Crystal record: Ca2Ag3La (P4/mmm)

Ca2Ag3La was derived from Ca2Mg3La (P4/mmm) by replacing Mg by Ag.

How was it computed?
We optimised the atoms and lattice with plane-wave r2SCAN in our DFT code, keeping the symmetry. For comparison we relaxed it with PBEsol (our DFT code).

Computing times, on virtual CPUs of a shared AMD EPYC server
Method | k-points | One run
r2SCAN (our DFT code) | 9×9×3 | 32 s on 1 CPU
PBEsol (our DFT code) | 9×9×3 | 20 s on 1 CPU
SCAN+rVV10 (VASP) | 9×9×3 | not given
r2SCAN+rVV10 (VASP) | 9×9×3 | not given
HSE06 (our DFT code) | 7×7×3 | 38 s on 4 CPUs
HSEsol+SOC (our DFT code) | 7×7×3 | 2.4 min on 12 CPUs
One run is the wall time to compute the 6-atom cell from scratch, at fixed geometry with those k-points, plus any analysis of its bands, orbitals and charges, which differs between methods.

The plasma energy is the unscreened one, from the bands' slopes on the Fermi surface, which was sampled on a fine grid of its own, and not on the k-mesh. It is not the plasmon's energy, which is shifted by transitions between bands. Among metals that have been measured, Drude fits to optical data mostly come within 10% of such values for simple and noble metals. They are up to about 40% lower for transition metals and their compounds, and lower still for strongly correlated ones. The mean over directions is a root mean square. The product ρλ of resistivity and mean free path follows from the Fermi surface alone, which was sampled on a fine grid of its own, and not on the k-mesh. It assumes one mean free path λ for all electrons, and gives neither ρ nor λ by itself. The smaller it is, the less resistivity a thin film's or wire's surfaces add. As a guide to real films it is rough: among metals that have been measured, fits to resistivity against thickness match it for some, and are larger for most, at times tenfold. The mean over directions is a harmonic one.

Where are the atoms?
{"space_group": "P4/mmm (No. 123)", "abc_angstrom": [3.706, 3.706, 11.345], "angles": [90, 90, 90], "sites": [["Ag", "1d", 0.5, 0.5, 0.5], ["Ag", "2h", 0.5, 0.5, 0.1732], ["Ca", "2g", 0, 0, 0.3376], ["La", "1a", 0, 0, 0]]}

What does the calculation predict?
Formation energy (eV/atom): r2SCAN gives −0.271, PBEsol gives −0.267
Volume per atom (Å³): r2SCAN gives 25.97, PBEsol gives 24.84
Drude plasma energy (mean over directions), in eV: r2SCAN gives 4.60, PBEsol gives 4.51
Resistivity times mean free path, ρλ (mean over directions), in 10⁻¹⁶ Ω m²: r2SCAN gives 12.9, PBEsol gives 12.4

It has no band gap in r2SCAN. It has none in HSE06 or HSEsol+SOC either.

What is known of its stability?
At 0 K, PBEsol finds an imaginary vibration in a supercell of 192 atoms, which may only come from too few k-points.